Relaxed structures: SrCaScReO6

In SrCaScReO6, every Re atom was replaced by Ge, Tc or Ir. Each began in the structure of SrCaScReO6, and the atoms and the lattice relaxed within its symmetry.

SrCaScReO6 (F-43m), spin-polarized, unstable to distortion according to a learned potential, relaxed in PBEsol (Quantum ESPRESSO):
{"group": "F-43m", "cell": {"a": 7.933}, "sites": [["Ca", "4c", 0.25, 0.25, 0.25], ["O", "24f", 0, 0, 0.243], ["Re", "4a", 0, 0, 0], ["Sc", "4b", 0, 0, 0.5], ["Sr", "4d", 0.25, 0.25, 0.75]]}
